Relaxed structures: Rh2Ga5

One point defect at a time was put into Rh2Ga5: Rh-on-Ga antisite (12-fold site); Rh vacancy; B interstitial. The perfect cell has 28 atoms. Its lattice was held, and the atoms relaxed.

Rh2Ga5 (P-1), relaxed in r2SCAN:
{"group": "P-1", "cell": {"a": 4.752, "b": 6.953, "c": 7.358, "alpha": 102.88, "beta": 90.0, "gamma": 109.98}, "sites": [["Ga", "2i", 0.1611, 0.4597, 0.8469], ["Ga", "2i", 0.1663, 0.9999, 0.2499], ["Ga", "2i", 0.2686, 0.8403, 0.5792], ["Ga", "2i", 0.2988, 0.4599, 0.347], ["Ga", "2i", 0.4282, 0.1598, 0.9209], ["Rh", "2i", 0.0375, 0.7841, 0.9278], ["Rh", "2i", 0.2531, 0.2157, 0.5719]]}

Rh2Ga5 (P-1), relaxed in PBEsol:
{"group": "P-1", "cell": {"a": 4.738, "b": 6.917, "c": 7.289, "alpha": 102.24, "beta": 90.0, "gamma": 110.03}, "sites": [["Ga", "2i", 0.1642, 0.4614, 0.8466], ["Ga", "2i", 0.1716, 0.9998, 0.2499], ["Ga", "2i", 0.2662, 0.8358, 0.5802], ["Ga", "2i", 0.2974, 0.4616, 0.3465], ["Ga", "2i", 0.4303, 0.1644, 0.9201], ["Rh", "2i", 0.0388, 0.7858, 0.927], ["Rh", "2i", 0.2527, 0.2141, 0.5726]]}

A neutral Rh-on-Ga antisite (12-fold site) in Rh2Ga5 (P-1), 28-atom cell, relaxed in r2SCAN:
28
Lattice="6.5347 -2.376 -0.0191 -1.7248 4.752 7.1529 -1.7248 -4.752 7.1529" pbc="T T T"
Rh 1.297 -0.678 0.677
Ga 3.342 -1.902 1.201
Ga -0.395 0.859 1.792
Ga 2.35 0.54 2.428
Rh 4.44 -3.065 3.053
Ga 0.362 -1.599 3.052
Ga 4.401 -0.717 3.958
Rh 0.424 0.774 4.136
Ga 2.437 -2.824 4.73
Rh 5.227 1.104 5.334
Ga -1.284 -0.815 5.375
Ga 1.479 -0.396 6.02
Ga -0.53 -3.232 6.516
Rh 3.561 -1.611 6.564
Ga -0.438 1.683 6.755
Ga 3.725 0.784 7.528
Ga 3.598 -3.977 7.647
Rh -0.492 -0.632 7.691
Ga 1.511 -1.957 8.154
Ga 4.343 -1.471 8.912
Ga 0.687 0.359 9.645
Rh 2.663 -2.997 10.002
Ga -1.515 -1.605 10.337
Rh -1.334 0.758 11.249
Ga 2.728 -0.817 11.335
Ga 0.929 -2.915 11.894
Ga -0.385 -0.572 13.1
Rh 1.783 -1.589 13.776

A neutral Rh-on-Ga antisite (12-fold site) in Rh2Ga5 (P-1), 28-atom cell, relaxed in PBEsol:
28
Lattice="6.4992 -2.3689 0.0231 -1.6694 4.7379 7.0952 -1.6694 -4.7379 7.0952" pbc="T T T"
Rh 1.281 -0.689 0.679
Ga 3.324 -1.908 1.216
Ga -0.377 0.883 1.778
Ga 2.369 0.517 2.421
Rh 4.458 -3.069 3.048
Ga 0.426 -1.594 3.047
Ga 4.377 -0.721 3.983
Rh 0.438 0.778 4.119
Ga 2.451 -2.824 4.73
Ga -1.24 -0.823 5.331
Rh 5.226 1.117 5.333
Ga 1.514 -0.392 5.99
Ga -0.461 -3.212 6.483
Rh 3.594 -1.599 6.542
Ga -0.37 1.674 6.68
Ga 3.716 0.788 7.522
Ga 3.584 -3.968 7.607
Rh -0.466 -0.641 7.653
Ga 1.542 -1.957 8.125
Ga 4.375 -1.432 8.883
Ga 0.75 0.36 9.576
Rh 2.732 -2.998 9.949
Ga -1.403 -1.597 10.244
Rh -1.27 0.756 11.174
Ga 2.765 -0.806 11.273
Ga 0.994 -2.907 11.823
Ga -0.291 -0.582 12.997
Rh 1.878 -1.584 13.69

A neutral Rh vacancy in Rh2Ga5 (P-1), 28-atom cell, relaxed in r2SCAN:
27
Lattice="6.5347 -2.376 -0.0191 -1.7248 4.752 7.1529 -1.7248 -4.752 7.1529" pbc="T T T"
Rh 1.273 -0.672 0.594
Ga 3.325 -2 1.093
Ga -0.398 0.827 1.95
Ga 2.364 0.313 2.55
Rh 4.415 -3.095 3.033
Ga 0.325 -1.675 3.024
Ga 4.413 -0.744 4.114
Ga 2.319 -2.619 4.59
Ga -1.256 -0.745 5.303
Ga 1.554 -0.17 5.899
Ga 1.59 -5.051 6.062
Ga -0.512 -3.112 6.581
Rh 3.514 -1.663 6.574
Ga -0.63 1.698 6.827
Ga 3.665 -4.038 7.649
Rh -0.385 -0.688 7.559
Ga 3.596 0.74 7.75
Ga 1.571 -2.071 8.186
Ga 4.327 -1.664 8.922
Ga 0.684 0.319 9.577
Ga -1.31 -1.693 10.064
Rh 2.633 -3.11 10.228
Rh -1.316 0.622 11.236
Ga 2.738 -0.762 11.286
Ga 0.575 -2.722 11.82
Ga -2.966 -0.871 12.537
Rh 1.862 -1.688 13.774

A neutral Rh vacancy in Rh2Ga5 (P-1), 28-atom cell, relaxed in PBEsol:
27
Lattice="6.4992 -2.3689 0.0231 -1.6694 4.7379 7.0952 -1.6694 -4.7379 7.0952" pbc="T T T"
Rh 1.257 -0.67 0.604
Ga 3.307 -1.986 1.121
Ga -0.385 0.837 1.941
Ga 2.367 0.32 2.547
Rh 4.41 -3.091 3.04
Ga 0.365 -1.673 3.006
Ga 4.401 -0.738 4.116
Ga 2.342 -2.635 4.598
Ga -1.189 -0.751 5.249
Ga 1.582 -0.195 5.842
Ga 1.625 -5.03 6.031
Ga -0.447 -3.099 6.532
Rh 3.558 -1.655 6.546
Ga -0.532 1.69 6.757
Rh -0.349 -0.691 7.513
Ga 3.666 -4.023 7.636
Ga 3.597 0.73 7.711
Ga 1.608 -2.066 8.148
Ga 4.364 -1.636 8.891
Ga 0.743 0.323 9.505
Ga -1.22 -1.688 9.999
Rh 2.692 -3.099 10.176
Ga 2.762 -0.753 11.237
Rh -1.249 0.628 11.159
Ga 0.631 -2.706 11.764
Ga -2.877 -0.885 12.438
Rh 1.952 -1.68 13.696

A neutral B interstitial in Rh2Ga5 (P-1), 28-atom cell, relaxed in r2SCAN:
29
Lattice="6.5347 -2.376 -0.0191 -1.7248 4.752 7.1529 -1.7248 -4.752 7.1529" pbc="T T T"
Ga 3.229 -1.965 1.113
Ga 6.091 -1.7 1.754
Ga 2.339 0.348 2.349
Rh 4.334 -3.103 3.045
Ga 0.222 -1.663 3.156
Rh 0.454 0.795 4.016
Ga 4.23 -0.785 4.13
Ga 2.37 -2.68 4.662
Ga 2.5 1.814 4.868
Ga 5.229 -2.987 5.351
Ga 1.463 -0.349 6.024
Ga 1.703 -4.886 6.107
Ga -0.518 -3.013 6.453
Rh 3.452 -1.624 6.67
Ga -0.671 1.623 7.051
Rh -0.46 4.114 7.346
Rh -0.382 -0.785 7.637
Ga 3.638 -4.016 7.7
Ga 3.567 0.75 7.698
Ga 1.585 -2.097 8.371
Ga 4.232 -1.639 9.011
Ga 0.601 0.369 9.602
Ga -1.249 -1.728 9.798
Rh 2.676 -3.125 10.454
Ga 2.637 -0.648 11.267
Rh -1.344 0.674 11.294
Ga -2.023 -1.728 12.146
B 3.232 -2.418 12.474
Rh 1.828 -1.63 13.791

A neutral B interstitial in Rh2Ga5 (P-1), 28-atom cell, relaxed in PBEsol:
29
Lattice="6.4992 -2.3689 0.0231 -1.6694 4.7379 7.0952 -1.6694 -4.7379 7.0952" pbc="T T T"
Ga 3.212 -1.967 1.13
Ga 6.049 -1.659 1.787
Ga 2.362 0.338 2.358
Rh 4.347 -3.102 3.045
Ga 0.297 -1.655 3.054
Rh 0.461 0.785 3.999
Ga 4.233 -0.777 4.144
Ga 2.366 -2.656 4.634
Ga 2.493 1.845 4.848
Ga 5.229 -3.025 5.339
Ga 1.505 -0.349 5.981
Ga 1.733 -4.846 6.087
Ga -0.443 -3.011 6.422
Rh 3.487 -1.631 6.645
Ga -0.605 1.602 7
Rh -0.438 4.087 7.33
Rh -0.348 -0.787 7.577
Ga 3.555 0.748 7.644
Ga 3.643 -4.005 7.712
Ga 1.616 -2.1 8.327
Ga 4.254 -1.606 8.984
Ga 0.671 0.37 9.522
Ga -1.132 -1.727 9.739
Rh 2.745 -3.118 10.406
Ga 2.654 -0.643 11.228
Rh -1.285 0.665 11.216
Ga -1.919 -1.731 12.073
B 3.335 -2.407 12.419
Rh 1.913 -1.615 13.707
